Relaxed structures from a DFT study of interstitial W in BN (F-43m)

They can include metastable forms and reference structures, such as a clean host or a free molecule. Learned potentials proposed many of the starting structures, and made any amorphous part.

A periodic cell (B64N64W), relaxed in HSE06:
129
Lattice="-7.2194 0 7.2194 0 7.2194 7.2194 -7.2194 7.2194 0" pbc="T T T"
B -1.826 3.618 1.815
N -6.166 6.275 2.464
N -8.227 8.206 2.63
N -2.738 2.729 2.709
N -4.46 4.477 2.659
B -5.169 5.564 3.264
B -7.728 7.282 3.541
B -5.434 1.824 3.613
B -1.871 1.861 3.617
B -3.619 3.618 3.618
B -7.256 3.595 3.671
N -8.448 6.426 4.401
N -4.351 6.417 4.425
N -4.527 2.72 4.515
N -2.712 4.527 4.504
W -6.414 6.33 4.51
N -9.993 8.176 4.512
N -8.133 9.943 4.505
N -6.154 8.377 4.567
N -6.453 4.306 4.731
B -5.16 7.58 5.277
B -5.426 0.017 5.414
B -3.639 1.834 5.413
B -1.811 3.625 5.413
B -3.595 5.436 5.405
B -9.121 7.257 5.422
B -7.19 9.077 5.426
B -5.418 3.567 5.455
B -7.16 5.046 5.794
N -4.512 4.525 6.312
N -9.954 6.33 6.32
N -2.712 6.334 6.311
N -11.742 8.138 6.312
N -8.113 8.113 6.292
N -9.927 9.942 6.308
N -6.32 9.966 6.333
N -8.129 11.747 6.309
N -6.327 2.667 6.365
N -8.263 4.428 6.412
N -4.457 8.181 6.365
N -6.449 6.106 6.533
B -7.23 0.013 7.217
B -5.422 1.808 7.228
B -3.605 3.626 7.212
B -12.633 5.43 7.204
B -9.072 5.418 7.246
B -1.812 5.426 7.213
B -10.826 7.239 7.201
B -7.253 7.169 7.244
B -3.618 7.223 7.224
B -9.014 9.035 7.206
B -5.43 9.046 7.232
B -1.826 9.025 7.222
B -7.22 10.844 7.214
B -3.632 10.839 7.221
B -7.243 3.555 7.285
B -5.416 5.383 7.274
N -8.148 2.695 8.143
N -9.947 4.516 8.124
N -11.701 6.343 8.072
N -8.163 6.316 8.147
N -4.527 6.322 8.118
N -13.546 8.145 8.108
N -9.916 8.143 8.101
N -6.329 8.121 8.11
N -2.738 8.129 8.109
N -11.729 9.945 8.111
N -8.119 9.943 8.112
N -4.532 9.935 8.124
N -9.928 11.747 8.114
N -6.321 11.725 8.092
N -8.135 13.551 8.112
N -6.326 4.472 8.171
B -12.605 7.275 8.946
B -7.226 1.822 9.018
B -5.422 3.611 9.032
B -10.799 5.434 8.98
B -7.235 5.411 9.037
B -3.64 5.425 9.004
B -9.02 7.237 9.013
B -5.433 7.227 9.016
B -1.874 7.223 8.977
B -7.225 9.039 9.02
B -3.638 9.035 9.025
B -10.812 9.06 8.998
B -5.431 10.829 9.014
B -9.015 10.851 9.021
B -7.194 12.633 8.98
N -8.138 4.517 9.93
N -9.902 6.343 9.894
N -6.331 6.325 9.922
N -8.122 8.139 9.917
N -4.542 8.138 9.919
N -11.708 8.172 9.883
N -13.546 9.947 9.911
N -6.33 9.948 9.937
N -9.917 9.955 9.913
N -11.743 11.744 9.918
N -8.116 11.762 9.94
N -9.995 13.545 9.88
B -7.229 3.621 10.826
B -9.027 5.432 10.822
B -5.426 5.425 10.822
B -7.228 7.235 10.823
B -3.651 7.241 10.817
B -10.755 7.295 10.764
B -9.021 9.046 10.821
B -12.601 9.113 10.784
B -10.827 10.857 10.819
B -9.124 12.631 10.798
N -8.129 6.332 11.725
N -6.331 8.134 11.732
N -9.902 8.164 11.714
N -8.163 9.911 11.742
N -11.699 9.987 11.714
N -13.546 11.745 11.726
N -9.956 11.735 11.727
N -11.75 13.551 11.725
B -7.228 5.429 12.63
B -9.027 7.238 12.627
B -7.236 9.023 12.648
B -10.798 9.08 12.624
B -9.072 10.813 12.641
B -12.632 10.855 12.629
B -10.845 12.647 12.63
N -8.139 8.127 13.54
N -9.947 9.934 13.542
N -11.739 11.747 13.531
N -13.546 13.551 13.531

A periodic cell (B64N64W, charge -1, net moment 1 μB), relaxed in HSE06:
129
Lattice="-7.2194 0 7.2194 0 7.2194 7.2194 -7.2194 7.2194 0" pbc="T T T"
B -0.017 1.807 1.799
B -1.829 3.61 1.818
B -7.187 5.428 1.769
N -6.158 6.279 2.457
N -8.236 8.196 2.589
N -2.741 2.726 2.71
N -4.456 4.475 2.655
B -5.166 5.568 3.26
B -5.433 1.825 3.611
B -1.834 1.829 3.623
B -3.617 3.613 3.611
B -7.256 3.599 3.669
B -7.827 7.479 3.743
N -8.467 6.405 4.42
N -4.349 6.413 4.421
N -4.531 2.722 4.514
N -2.713 4.526 4.503
W -6.426 6.339 4.489
N -10.014 8.17 4.518
N -8.127 9.959 4.503
N -6.108 8.378 4.564
N -6.462 4.304 4.733
B -5.149 7.563 5.278
B -5.424 0.015 5.413
B -3.643 1.832 5.409
B -1.805 3.626 5.407
B -3.596 5.436 5.399
B -9.119 7.249 5.421
B -7.202 9.048 5.393
B -5.423 3.57 5.45
B -7.169 5.061 5.785
N -4.514 4.527 6.309
N -9.964 6.326 6.331
N -2.71 6.331 6.31
N -11.745 8.139 6.314
N -8.118 8.109 6.305
N -9.927 9.941 6.306
N -6.319 9.959 6.327
N -8.127 11.746 6.308
N -6.328 2.667 6.363
N -8.265 4.428 6.412
N -4.451 8.177 6.367
N -6.454 6.106 6.535
B -7.228 0.011 7.219
B -5.424 1.806 7.227
B -3.605 3.627 7.208
B -12.632 5.428 7.207
B -9.077 5.415 7.247
B -1.806 5.426 7.215
B -10.829 7.236 7.203
B -7.257 7.169 7.243
B -3.615 7.224 7.226
B -9.01 9.032 7.204
B -5.43 9.045 7.226
B -1.827 9.022 7.223
B -7.214 10.84 7.21
B -3.633 10.836 7.221
B -7.25 3.555 7.283
B -5.42 5.385 7.271
N -8.151 2.693 8.14
N -9.948 4.511 8.125
N -11.699 6.343 8.07
N -8.164 6.313 8.148
N -4.526 6.322 8.117
N -13.542 8.146 8.102
N -9.916 8.144 8.101
N -6.328 8.12 8.109
N -2.74 8.127 8.105
N -11.727 9.946 8.109
N -8.118 9.943 8.111
N -4.531 9.933 8.122
N -9.927 11.747 8.112
N -6.319 11.724 8.091
N -8.13 13.547 8.108
N -6.327 4.471 8.169
B -12.61 7.271 8.945
B -5.424 3.608 9.031
B -10.802 5.429 8.979
B -7.237 5.408 9.034
B -3.636 5.428 9.005
B -9.021 7.235 9.011
B -5.431 7.227 9.014
B -1.852 7.229 8.979
B -7.223 9.039 9.017
B -3.634 9.034 9.026
B -10.81 9.058 8.996
B -5.428 10.831 9.012
B -9.009 10.856 9.021
N -8.138 4.516 9.929
N -9.9 6.341 9.891
N -6.331 6.324 9.922
N -8.121 8.139 9.915
N -4.544 8.136 9.918
N -11.699 8.173 9.879
N -13.544 9.944 9.91
N -6.33 9.947 9.935
N -9.913 9.956 9.91
N -11.741 11.743 9.916
N -8.113 11.763 9.939
N -9.992 13.545 9.878
B -7.229 3.62 10.826
B -9.028 5.428 10.82
B -5.423 5.423 10.822
B -7.227 7.234 10.822
B -3.649 7.241 10.82
B -10.756 7.292 10.762
B -9.021 9.046 10.82
B -12.588 9.113 10.78
B -10.823 10.861 10.82
B -9.115 12.637 10.797
N -8.128 6.33 11.724
N -6.332 8.133 11.73
N -9.901 8.163 11.712
N -8.164 9.91 11.739
N -11.691 9.991 11.711
N -13.542 11.745 11.724
N -9.956 11.733 11.725
N -11.751 13.547 11.726
B -7.226 5.425 12.629
B -9.028 7.236 12.627
B -7.237 9.024 12.648
B -10.8 9.078 12.625
B -12.632 10.849 12.628
B -9.074 10.815 12.641
B -10.844 12.645 12.632
N -8.138 8.125 13.537
N -9.946 9.934 13.542
N -11.74 11.744 13.53
N -13.544 13.549 13.529

A periodic cell (B64N64W, charge -2), relaxed in HSE06:
129
Lattice="-7.2194 0 7.2194 0 7.2194 7.2194 -7.2194 7.2194 0" pbc="T T T"
B -3.532 3.585 0.07
B -3.608 1.827 1.786
B -5.417 3.626 1.795
B -7.205 5.409 1.805
B -9.005 7.216 1.804
N -2.704 2.709 2.702
N -4.508 4.518 2.701
N -6.308 6.308 2.701
N -8.11 8.119 2.701
B -3.594 0.059 3.573
B -1.815 1.796 3.608
B -7.218 3.614 3.613
B -3.612 3.617 3.598
B -0.065 3.58 3.606
B -5.41 5.415 3.598
B -7.206 7.215 3.604
B -5.418 8.949 3.601
B -8.995 5.436 3.658
N -4.514 2.712 4.505
N -6.312 4.516 4.514
N -2.718 4.514 4.506
N -8.09 6.347 4.518
N -4.51 6.318 4.511
N -9.921 8.135 4.505
N -6.331 8.099 4.506
N -8.171 9.889 4.505
B -7.209 1.801 5.416
B -3.617 1.797 5.415
B -5.412 3.61 5.415
B -1.836 3.606 5.422
B -7.205 5.423 5.425
B -3.61 5.42 5.414
B -0.089 5.432 5.399
B -5.413 7.225 5.412
B -1.794 7.21 5.417
B -9.002 7.253 5.424
B -7.248 8.996 5.413
B -3.583 8.953 5.442
B -8.947 3.592 5.463
B -6.028 11.08 5.748
B -10.48 5.335 5.756
N -6.305 2.705 6.317
N -4.515 4.519 6.317
N -6.314 6.33 6.315
N -2.713 6.324 6.318
N -11.732 8.115 6.304
N -8.129 8.13 6.319
N -4.51 8.116 6.325
N -9.948 9.925 6.319
N -8.214 11.74 6.344
N -8.064 4.509 6.358
N -9.833 6.43 6.39
N -6.426 9.829 6.366
B -5.656 12.239 6.857
B -8.993 1.789 7.225
B -7.201 3.61 7.23
B -3.615 3.613 7.228
B -5.416 5.435 7.212
B -1.827 5.414 7.231
B -14.399 7.194 7.205
B -7.222 7.239 7.216
B -3.609 7.239 7.208
B -12.627 9.009 7.215
B -9.037 9.034 7.23
B -5.423 9.043 7.204
B -8.973 5.427 7.273
B -10.835 7.221 7.267
B -7.266 10.825 7.252
N -8.096 2.697 8.129
N -6.34 4.525 8.097
N -8.113 6.338 8.13
N -4.509 6.373 8.074
N -13.517 8.108 8.112
N -9.915 8.145 8.122
N -2.692 8.123 8.119
N -6.327 8.155 8.103
N -11.732 9.933 8.125
N -8.162 9.931 8.142
N -4.506 9.932 8.116
N -9.935 11.741 8.126
N -8.111 13.53 8.117
N -9.854 4.504 8.18
N -11.64 6.387 8.19
N -6.355 11.695 8.154
B -8.999 3.613 9.043
B -5.439 3.663 8.998
B -10.825 5.449 9.009
B -7.246 5.427 9.011
B -3.599 5.46 8.977
B -12.582 7.18 8.993
B -9.03 7.232 9.031
B -5.428 7.288 8.97
B -14.412 9.015 9.022
B -10.835 8.986 9.001
B -7.231 9.048 9.022
B -9.029 10.843 9.034
N -11.851 11.944 9.697
N -6.425 6.41 9.846
N -8.129 4.511 9.919
N -9.906 6.321 9.941
N -11.734 8.093 9.909
N -8.122 8.136 9.924
N -4.509 8.179 9.877
N -13.526 9.93 9.932
N -9.867 9.858 9.88
N -6.321 9.939 9.923
N -8.13 11.735 9.944
N -9.911 13.549 9.926
B -5.337 5.753 10.496
B -9.028 5.423 10.825
B -10.816 7.211 10.824
B -7.253 7.25 10.823
B -8.986 8.987 10.845
B -5.42 9.042 10.814
B -10.781 10.36 10.815
N -11.817 13.737 11.53
N -8.158 6.339 11.717
N -9.886 8.084 11.746
N -6.34 8.153 11.716
N -11.641 9.627 11.664
N -8.099 9.914 11.738
W -11.762 11.676 11.742
N -13.839 11.651 11.785
N -9.703 11.82 11.923
B -5.431 7.231 12.584
N -8.099 8.108 13.539
N -13.554 13.532 13.468
N -9.88 9.895 13.554
N -11.422 11.819 13.763

A periodic cell (B64N64W, charge +4, net moment 2 μB), relaxed in HSE06:
129
Lattice="-7.2194 0 7.2194 0 7.2194 7.2194 -7.2194 7.2194 0" pbc="T T T"
B -1.805 1.799 0.007
B -3.595 3.59 0.013
B -5.403 5.409 0.031
B -7.221 7.225 0.029
B -3.597 1.804 1.8
B -1.857 3.548 1.755
B -5.406 3.607 1.814
B -7.206 5.412 1.818
B -3.627 5.402 1.803
B -9.007 7.22 1.805
B -5.412 7.209 1.815
B -7.22 8.996 1.8
N -2.698 2.704 2.708
N -4.507 4.505 2.71
N -6.307 6.311 2.711
N -8.112 8.114 2.708
B -5.397 1.826 3.613
B -7.206 3.613 3.617
B -3.626 3.596 3.609
B -8.995 5.414 3.611
B -5.413 5.409 3.615
B -1.985 5.409 3.618
B -7.206 7.206 3.613
B -3.627 7.221 3.623
B -10.732 7.308 3.63
B -9.01 9.009 3.611
B -5.403 8.992 3.615
B -7.257 10.647 3.632
N -4.501 2.702 4.517
N -6.307 4.507 4.516
N -2.724 4.498 4.524
N -8.108 6.312 4.516
N -4.508 6.312 4.517
N -6.306 8.113 4.517
N -9.869 8.159 4.525
N -8.139 9.881 4.526
B -7.22 1.824 5.431
B -9.01 3.598 5.426
B -5.41 3.608 5.416
B -7.206 5.407 5.412
B -3.626 5.416 5.429
B -8.98 7.222 5.428
B -5.406 7.21 5.418
B -10.808 9.039 5.429
B -7.203 8.989 5.432
B -3.596 9.012 5.435
B -9.03 10.81 5.434
B -10.721 5.443 5.517
B -12.608 7.298 5.493
B -1.858 7.271 5.478
B -5.369 10.732 5.507
B -7.26 12.608 5.594
N -6.312 2.701 6.32
N -8.114 4.503 6.316
N -4.501 4.505 6.32
N -6.304 6.311 6.317
N -2.698 6.314 6.319
N -8.096 8.117 6.328
N -4.5 8.116 6.322
N -9.909 9.921 6.322
N -6.302 9.9 6.342
N -9.865 6.321 6.369
N -11.715 8.153 6.36
N -8.14 11.717 6.362
B -7.219 3.593 7.199
B -9.005 5.403 7.221
B -5.398 5.41 7.197
B -10.809 7.222 7.249
B -7.198 7.219 7.204
B -3.598 7.225 7.221
B -12.626 9.02 7.227
B -9.003 9.017 7.228
B -5.392 9.011 7.233
B -10.809 10.816 7.207
B -9.012 12.632 7.236
B -7.203 10.812 7.255
N -8.117 2.704 8.127
N -9.917 4.503 8.128
N -6.302 4.501 8.106
N -11.722 6.311 8.125
N -8.126 6.315 8.099
N -4.501 6.304 8.124
N -13.531 8.116 8.125
N -9.906 8.112 8.131
N -6.298 8.117 8.125
N -2.7 8.117 8.125
N -11.715 9.887 8.094
N -8.097 9.914 8.126
N -4.5 9.92 8.126
N -9.872 11.719 8.086
N -6.305 11.726 8.128
N -8.113 13.533 8.128
B -7.234 5.419 8.856
B -10.738 12.61 8.939
B -9.023 7.221 9.023
B -5.358 7.274 8.966
B -10.809 8.997 9.023
B -7.198 9.04 9.025
B -12.607 10.756 8.952
B -8.982 10.817 9.023
N -11.513 11.524 9.703
N -9.942 6.317 9.925
N -6.465 6.363 9.869
N -11.722 8.115 9.93
N -8.125 8.142 9.928
N -4.501 8.116 9.938
N -13.523 9.911 9.93
N -9.869 9.876 9.922
N -6.304 9.924 9.931
N -8.108 11.726 9.93
N -9.919 13.526 9.935
N -8.104 4.524 9.954
B -7.316 5.424 10.813
B -7.235 7.383 10.821
B -9.006 9.024 10.84
B -10.729 10.73 10.796
W -12.371 12.563 10.931
N -8.105 6.287 11.716
N -9.917 8.114 11.738
N -6.301 8.133 11.739
N -11.725 9.922 11.724
N -8.114 9.925 11.737
N -9.926 11.738 11.723
N -13.746 11.613 11.844
N -11.495 13.772 11.952
N -8.117 8.115 13.538
N -9.921 9.921 13.54
N -11.726 11.737 13.536
N -13.523 13.53 13.547

A periodic cell (B64N64W, charge -4), relaxed in HSE06:
129
Lattice="-7.2194 0 7.2194 0 7.2194 7.2194 -7.2194 7.2194 0" pbc="T T T"
B -1.782 1.785 0.008
B -3.514 3.556 0.112
B -3.612 1.805 1.808
B -5.427 3.618 1.811
N -2.7 2.705 2.711
N -4.511 4.519 2.706
N -6.317 6.308 2.706
N -8.116 8.117 2.704
B -3.611 3.617 3.601
B -5.415 5.419 3.604
B -7.206 7.22 3.614
B -9.021 9.022 3.611
B -5.421 8.952 3.585
B -9.003 5.441 3.676
N -4.516 2.713 4.501
N -6.312 4.52 4.512
N -2.712 4.517 4.499
N -4.512 6.315 4.508
N -8.082 6.362 4.521
N -9.934 8.126 4.507
N -6.331 8.101 4.503
N -8.119 9.937 4.5
B -7.207 1.804 5.404
B -3.619 1.797 5.41
B -5.418 3.61 5.411
B -1.811 3.616 5.407
B -7.206 5.424 5.43
B -3.608 5.42 5.41
B -5.409 7.225 5.415
B -1.795 7.197 5.403
B -9.007 7.252 5.426
B -3.593 8.946 5.424
B -7.203 9.034 5.403
B -8.953 3.595 5.451
B -10.504 5.322 5.765
B -5.687 11.1 5.906
N -6.307 2.703 6.313
N -4.516 4.518 6.304
N -6.311 6.33 6.309
N -2.705 6.308 6.32
N -11.735 8.115 6.294
N -4.513 8.097 6.348
N -8.112 8.152 6.303
N -9.937 9.932 6.3
N -8.153 11.732 6.304
N -8.061 4.519 6.373
N -9.852 6.422 6.408
N -6.362 9.878 6.375
B -5.66 12.325 6.935
B -5.412 1.794 7.202
B -7.201 3.615 7.225
B -3.619 3.611 7.215
B -5.418 5.428 7.209
B -1.817 5.406 7.217
B -7.218 7.246 7.206
B -3.612 7.219 7.218
B -9.033 9.038 7.22
B -5.407 9.02 7.221
B -7.256 10.819 7.246
B -8.976 5.429 7.264
B -10.83 7.227 7.262
N -8.101 2.695 8.128
N -6.337 4.521 8.084
N -8.119 6.338 8.096
N -4.517 6.354 8.084
N -13.525 8.108 8.109
N -9.919 8.138 8.09
N -2.698 8.109 8.13
N -6.316 8.156 8.082
N -11.747 9.924 8.086
N -8.155 9.935 8.114
N -9.944 11.743 8.108
N -8.121 13.526 8.122
N -9.861 4.506 8.186
N -11.653 6.381 8.182
N -4.502 9.912 8.151
N -6.372 11.702 8.172
B -9.003 3.615 9.037
B -5.428 3.642 8.991
B -7.252 5.45 8.972
B -3.651 5.43 9.006
B -10.822 5.455 9.015
B -12.586 7.186 8.997
B -9.008 7.265 9.027
B -5.445 7.273 8.966
B -14.418 9.017 9.017
B -10.827 9.002 8.969
B -7.258 9.023 9.025
B -9.062 10.816 9.018
B -7.229 12.62 9.045
B -9.027 14.423 9.034
N -9.921 9.856 9.744
N -11.899 11.894 9.734
N -6.422 6.432 9.788
N -8.092 8.107 9.846
N -8.144 4.522 9.887
N -9.907 6.328 9.93
N -11.738 8.089 9.893
N -4.524 8.162 9.886
N -13.533 9.926 9.907
N -6.328 9.937 9.923
N -9.939 13.536 9.938
N -8.15 11.726 9.952
B -5.588 5.596 10.62
B -7.232 3.645 10.775
B -9.027 5.437 10.81
B -10.807 7.218 10.824
B -3.66 7.234 10.795
B -7.281 7.285 10.76
B -5.437 9.037 10.813
B -7.228 10.825 10.838
B -10.537 10.174 11.012
B -9.257 9.274 11.109
N -13.705 11.892 11.507
N -11.903 13.682 11.524
N -8.153 6.341 11.701
N -6.348 8.156 11.705
N -11.683 9.581 11.658
W -11.644 11.6 11.726
N -9.911 8.031 11.784
N -8.057 9.947 11.78
N -9.649 11.897 11.974
B -7.242 5.439 12.57
B -5.436 7.225 12.572
N -8.107 8.107 13.538
N -13.56 13.555 13.477
N -9.886 9.889 13.589
N -11.468 11.73 13.792
B -14.415 14.425 14.424

A periodic cell (B64N64W, charge +6), relaxed in HSE06:
129
Lattice="-7.2194 0 7.2194 0 7.2194 7.2194 -7.2194 7.2194 0" pbc="T T T"
B -1.793 1.791 0.017
B -3.557 3.561 0.048
B -5.43 5.432 0.043
B -7.23 7.234 0.031
B -3.588 1.811 1.8
B -5.407 3.617 1.817
B -1.857 3.553 1.756
B -7.207 5.422 1.815
B -3.635 5.408 1.803
B -9 7.228 1.797
B -5.421 7.213 1.811
B -7.229 8.993 1.79
N -2.699 2.708 2.704
N -4.508 4.51 2.706
N -6.309 6.316 2.707
N -8.114 8.118 2.703
B -3.513 0.102 3.581
B -5.395 1.841 3.611
B -7.201 3.622 3.612
B -3.627 3.601 3.607
B -8.978 5.438 3.586
B -5.414 5.413 3.612
B -1.994 5.414 3.614
B -7.208 7.21 3.604
B -3.635 7.221 3.617
B -9.02 9.006 3.604
B -5.429 8.981 3.593
B -7.31 10.644 3.59
N -4.501 2.707 4.514
N -6.308 4.511 4.511
N -2.722 4.503 4.521
N -8.111 6.316 4.51
N -4.508 6.317 4.513
N -9.885 8.148 4.517
N -6.306 8.118 4.511
N -8.148 9.88 4.523
B -7.22 1.835 5.438
B -8.982 3.58 5.446
B -5.408 3.614 5.411
B -7.201 5.412 5.403
B -3.627 5.418 5.424
B -8.979 7.233 5.413
B -5.407 7.207 5.409
B -10.813 9.042 5.423
B -7.212 8.984 5.419
B -9.04 10.811 5.433
B -5.427 0.104 5.498
B -10.675 5.418 5.548
B -1.859 7.27 5.476
B -3.557 8.977 5.466
B -5.262 10.605 5.638
B -7.311 12.652 5.598
N -6.313 2.706 6.317
N -8.117 4.507 6.311
N -4.501 4.509 6.315
N -6.303 6.313 6.312
N -2.699 6.319 6.316
N -8.096 8.115 6.327
N -4.498 8.12 6.319
N -9.914 9.921 6.321
N -6.306 9.899 6.343
N -9.876 6.332 6.356
N -11.72 8.148 6.35
N -8.148 11.72 6.363
B -7.219 3.588 7.19
B -8.993 5.401 7.229
B -5.394 5.413 7.183
B -10.82 7.233 7.249
B -7.191 7.214 7.207
B -3.588 7.226 7.216
B -12.632 9.022 7.222
B -9.005 9.018 7.225
B -10.813 10.821 7.202
B -9.02 12.639 7.238
B -5.385 8.988 7.257
B -7.212 10.825 7.26
N -8.119 2.706 8.122
N -9.921 4.508 8.119
N -6.302 4.491 8.088
N -11.728 6.315 8.118
N -8.097 6.308 8.122
N -4.495 6.315 8.114
N -13.536 8.12 8.121
N -9.904 8.11 8.132
N -6.293 8.098 8.144
N -2.697 8.121 8.122
N -11.72 9.892 8.095
N -8.097 9.915 8.127
N -4.498 9.925 8.122
N -9.887 11.726 8.095
N -6.307 11.732 8.123
N -8.114 13.539 8.124
B -5.426 3.526 8.921
B -7.213 5.369 8.863
B -3.514 5.441 8.924
B -9.015 7.215 9.029
B -5.321 7.271 8.973
B -10.82 8.994 9.011
B -7.191 9.037 9.03
B -8.979 10.831 9.01
N -11.599 11.612 9.674
N -8.118 4.518 9.928
N -9.945 6.321 9.921
N -11.728 8.123 9.927
N -8.098 8.12 9.934
N -4.495 8.129 9.927
N -13.532 9.917 9.923
N -9.877 9.887 9.909
N -6.303 9.93 9.929
N -8.111 11.732 9.925
N -9.916 13.538 9.923
N -6.31 6.236 10.003
B -7.316 5.443 10.793
B -8.993 9.015 10.845
B -10.672 10.693 10.826
B -7.218 7.379 10.877
W -12.239 12.287 11.18
N -8.119 6.313 11.723
N -9.921 8.123 11.734
N -8.117 9.931 11.734
N -11.739 9.951 11.713
N -9.934 11.746 11.713
N -6.303 8.154 11.75
N -13.86 11.689 11.773
N -11.593 13.792 11.852
N -8.119 8.121 13.537
N -9.914 9.92 13.542
N -11.741 11.749 13.51
N -13.533 13.538 13.542

A periodic cell (B64N64W, charge -3, net moment 1 μB), relaxed in HSE06:
129
Lattice="-7.2194 0 7.2194 0 7.2194 7.2194 -7.2194 7.2194 0" pbc="T T T"
B -3.53 3.587 0.068
B -3.61 1.827 1.783
B -7.209 5.407 1.805
B -9.006 7.219 1.8
N -2.705 2.709 2.701
N -4.51 4.518 2.7
N -6.31 6.307 2.699
N -8.111 8.121 2.698
B -3.595 0.057 3.57
B -1.815 1.796 3.607
B -7.222 3.615 3.613
B -3.614 3.617 3.597
B -0.061 3.578 3.604
B -5.414 5.417 3.599
B -7.205 7.215 3.604
B -5.425 8.951 3.596
B -9 5.451 3.661
N -4.516 2.713 4.504
N -6.314 4.519 4.513
N -2.718 4.513 4.505
N -4.514 6.316 4.51
N -8.085 6.356 4.517
N -9.922 8.136 4.504
N -6.337 8.093 4.503
N -8.172 9.888 4.504
B -7.211 1.808 5.408
B -3.618 1.797 5.415
B -8.976 3.593 5.434
B -5.416 3.612 5.414
B -1.835 3.605 5.421
B -7.208 5.426 5.426
B -3.613 5.421 5.413
B -0.082 5.426 5.395
B -5.416 7.224 5.414
B -1.799 7.206 5.41
B -9.003 7.254 5.427
B -7.245 8.994 5.411
B -3.593 8.964 5.427
B -6.012 11.079 5.742
B -10.496 5.358 5.756
N -6.308 2.708 6.315
N -4.517 4.52 6.316
N -6.316 6.33 6.317
N -2.714 6.321 6.318
N -11.733 8.117 6.302
N -8.127 8.131 6.319
N -4.514 8.107 6.333
N -9.947 9.925 6.318
N -8.212 11.738 6.341
N -8.068 4.514 6.358
N -9.835 6.44 6.402
N -6.423 9.828 6.364
B -5.653 12.236 6.849
B -8.998 1.794 7.221
B -7.204 3.616 7.227
B -3.618 3.613 7.228
B -5.418 5.435 7.215
B -1.828 5.412 7.228
B -7.223 7.239 7.219
B -3.613 7.236 7.208
B -12.629 9.013 7.213
B -9.037 9.032 7.234
B -5.422 9.038 7.203
B -7.264 10.821 7.249
B -8.973 5.43 7.273
B -10.832 7.226 7.272
N -8.098 2.7 8.126
N -6.338 4.525 8.099
N -8.111 6.338 8.133
N -4.508 6.37 8.075
N -13.519 8.109 8.108
N -9.917 8.143 8.119
N -2.694 8.124 8.117
N -6.328 8.154 8.105
N -11.738 9.934 8.116
N -8.161 9.931 8.138
N -4.507 9.932 8.116
N -9.934 11.744 8.118
N -8.111 13.531 8.113
N -9.853 4.506 8.183
N -11.64 6.388 8.191
N -6.355 11.695 8.152
B -8.999 3.615 9.042
B -5.425 3.662 9.006
B -7.241 5.428 9.013
B -10.824 5.452 9.009
B -3.6 5.452 8.979
B -12.581 7.184 8.994
B -9.027 7.238 9.035
B -5.429 7.283 8.973
B -14.413 9.018 9.018
B -10.831 9.004 8.998
B -7.239 9.043 9.026
B -9.044 10.833 9.032
B -5.42 10.844 9.012
N -11.837 11.933 9.699
N -6.418 6.406 9.85
N -9.877 9.846 9.832
N -8.128 4.511 9.919
N -9.906 6.319 9.939
N -11.738 8.092 9.906
N -8.123 8.134 9.928
N -4.509 8.181 9.877
N -13.531 9.928 9.926
N -6.323 9.94 9.921
N -8.136 11.737 9.945
N -9.909 13.557 9.92
B -5.323 5.743 10.499
B -9.027 5.424 10.823
B -10.817 7.211 10.827
B -7.255 7.25 10.819
B -5.424 9.043 10.812
B -9.028 9.033 10.856
B -10.623 10.261 10.977
N -11.812 13.735 11.528
N -8.156 6.335 11.715
N -9.897 8.063 11.75
N -6.339 8.153 11.714
N -11.683 9.607 11.671
N -8.089 9.926 11.736
W -11.736 11.653 11.73
N -13.835 11.643 11.783
N -9.697 11.888 11.938
B -5.428 7.228 12.58
N -8.103 8.111 13.533
N -13.553 13.532 13.465
N -9.886 9.897 13.56
N -11.419 11.822 13.767
B -14.401 14.416 14.42
